Relaxed structures: TiOBr

In TiOBr, one Br atom in 8 was replaced by Cl or Se. All runs used one cell of 24 atoms, in which the atoms and the lattice relaxed.

TiOBr (Pmmn), relaxed in r2SCAN+D3(BJ):
{"group": "Pmmn", "origin": 2, "cell": {"a": 3.37, "b": 4.053, "c": 7.888}, "sites": [["Br", "2b", 0.25, 0.75, 0.3243], ["O", "2b", 0.25, 0.75, 0.9348], ["Ti", "2a", 0.25, 0.25, 0.9253]]}

TiOBr (Pmmn), relaxed in HSE06+D3(BJ):
{"group": "Pmmn", "origin": 2, "cell": {"a": 3.339, "b": 4.013, "c": 7.654}, "sites": [["Br", "2a", 0.25, 0.25, 0.329], ["O", "2a", 0.25, 0.25, 0.9294], ["Ti", "2b", 0.25, 0.75, 0.9265]]}

Cl substituting for Br in TiOBr (Pmmn), 1 in 8, relaxed in r2SCAN+D3(BJ) (doubtful: the cells may differ in a second way, such as a distortion that only some of them made, so their differences needn't come from the stated change):
{"group": "Fmm2", "cell": {"a": 7.938, "b": 13.302, "c": 16.1}, "sites": [["Br", "4a", 0, 0, 0.476], ["Br", "8c", 0, 0.2486, 0.9751], ["Br", "16e", 0.2404, 0.126, 0.149], ["Cl", "4a", 0, 0, 0.976], ["O", "4a", 0, 0, 0.2917], ["O", "4a", 0, 0, 0.7597], ["O", "8c", 0, 0.2446, 0.7838], ["O", "16e", 0.2496, 0.1264, 0.8439], ["Ti", "8b", 0.25, 0.25, 0.269], ["Ti", "8c", 0, 0.1053, 0.8593], ["Ti", "8c", 0, 0.1298, 0.3544], ["Ti", "8d", 0.2376, 0, 0.7712]]}

Cl substituting for Br in TiOBr (Pmmn), 1 in 8, relaxed in rVV10:
{"group": "Fmm2", "cell": {"a": 8.044, "b": 13.466, "c": 16.046}, "sites": [["Br", "4a", 0, 0, 0.4802], ["Br", "8c", 0, 0.2482, 0.9783], ["Br", "16e", 0.241, 0.1257, 0.1464], ["Cl", "4a", 0, 0, 0.9735], ["O", "4a", 0, 0, 0.2914], ["O", "4a", 0, 0, 0.7607], ["O", "8c", 0, 0.2454, 0.7815], ["O", "16e", 0.2492, 0.1256, 0.3461], ["Ti", "8b", 0.25, 0.25, 0.2687], ["Ti", "8c", 0, 0.1107, 0.8573], ["Ti", "8c", 0, 0.1296, 0.3563], ["Ti", "8d", 0.2391, 0, 0.77]]}

Cl substituting for Br in TiOBr (Pmmn), 1 in 8, relaxed in HSE06+D3(BJ) (doubtful: the cells may differ in a second way, such as a distortion that only some of them made, so their differences needn't come from the stated change):
{"group": "Fmm2", "cell": {"a": 7.856, "b": 13.192, "c": 15.757}, "sites": [["Br", "4a", 0, 0, 0.4776], ["Br", "8c", 0, 0.2493, 0.9768], ["Br", "16e", 0.2397, 0.1258, 0.1464], ["Cl", "4a", 0, 0, 0.9812], ["O", "4a", 0, 0, 0.2918], ["O", "4a", 0, 0, 0.7576], ["O", "8c", 0, 0.2451, 0.7838], ["O", "16e", 0.2499, 0.1274, 0.3442], ["Ti", "8b", 0.25, 0.25, 0.267], ["Ti", "8c", 0, 0.1021, 0.8612], ["Ti", "8c", 0, 0.1299, 0.3542], ["Ti", "8d", 0.2355, 0, 0.7717]]}

Se substituting for Br in TiOBr (Pmmn), 1 in 8, relaxed in r2SCAN+D3(BJ) (doubtful: the cells may differ in a second way, such as a distortion that only some of them made, so their differences needn't come from the stated change):
{"group": "Fmm2", "cell": {"a": 7.787, "b": 13.492, "c": 16.497}, "sites": [["Br", "4a", 0, 0, 0.8643], ["Br", "8c", 0, 0.2481, 0.8472], ["Br", "16e", 0.2463, 0.1266, 0.0253], ["O", "4a", 0, 0, 0.1623], ["O", "4a", 0, 0, 0.6393], ["O", "8c", 0, 0.2484, 0.1594], ["O", "16e", 0.2475, 0.1271, 0.7094], ["Se", "4a", 0, 0, 0.3491], ["Ti", "8b", 0.25, 0.25, 0.1439], ["Ti", "8c", 0, 0.1007, 0.7398], ["Ti", "8c", 0, 0.1194, 0.238], ["Ti", "8d", 0.2422, 0, 0.6446]]}

Se substituting for Br in TiOBr (Pmmn), 1 in 8, relaxed in rVV10:
{"group": "Fmm2", "cell": {"a": 7.831, "b": 13.599, "c": 16.54}, "sites": [["Br", "4a", 0, 0, 0.8578], ["Br", "8c", 0, 0.2476, 0.8507], ["Br", "16e", 0.2446, 0.1254, 0.022], ["O", "4a", 0, 0, 0.1647], ["O", "4a", 0, 0, 0.6367], ["O", "8c", 0, 0.2447, 0.6576], ["O", "16e", 0.2444, 0.1292, 0.2144], ["Se", "4a", 0, 0, 0.3578], ["Ti", "8b", 0.25, 0.25, 0.1372], ["Ti", "8c", 0, 0.1077, 0.7337], ["Ti", "8c", 0, 0.1157, 0.2453], ["Ti", "8d", 0.2424, 0, 0.6441]]}

Se substituting for Br in TiOBr (Pmmn), 1 in 8, relaxed in HSE06+D3(BJ) (doubtful: the cells may differ in a second way, such as a distortion that only some of them made, so their differences needn't come from the stated change):
{"group": "Fmm2", "cell": {"a": 7.712, "b": 13.388, "c": 16.16}, "sites": [["Br", "4a", 0, 0, 0.8729], ["Br", "8c", 0, 0.2479, 0.8483], ["Br", "16e", 0.2491, 0.126, 0.5237], ["O", "4a", 0, 0, 0.158], ["O", "4a", 0, 0, 0.6423], ["O", "8c", 0, 0.2417, 0.1541], ["O", "16e", 0.2422, 0.1284, 0.7092], ["Se", "4a", 0, 0, 0.349], ["Ti", "8b", 0.25, 0.25, 0.1435], ["Ti", "8c", 0, 0.0966, 0.7454], ["Ti", "8c", 0, 0.1203, 0.2361], ["Ti", "8d", 0.2456, 0, 0.6458]]}
